Relaxed structures: CrFeSeTe

In CrFeSeTe, every Fe atom was replaced by Mn, Co or Cu. Each began in the structure of CrFeSeTe, and the atoms and the lattice relaxed within its symmetry.

CrFeSeTe (P3m1), spin-polarized, relaxed in PBEsol (Quantum ESPRESSO):
{"group": "P3m1", "cell": {"a": 3.853, "c": 5.324}, "sites": [["Cr", "1a", 0, 0, 0.0172], ["Fe", "1a", 0, 0, 0.484], ["Se", "1c", "2/3", "1/3", 0.2727], ["Te", "1b", "1/3", "2/3", 0.7261]]}

CrMnSeTe (P3m1), held on the lattice of CrFeSeTe, spin-polarized, relaxed in PBEsol (Quantum ESPRESSO):
{"group": "P3m1", "cell": {"a": 3.852, "c": 5.324}, "sites": [["Cr", "1a", 0, 0, 0.0136], ["Mn", "1a", 0, 0, 0.4885], ["Se", "1c", "2/3", "1/3", 0.245], ["Te", "1b", "1/3", "2/3", 0.7529]]}
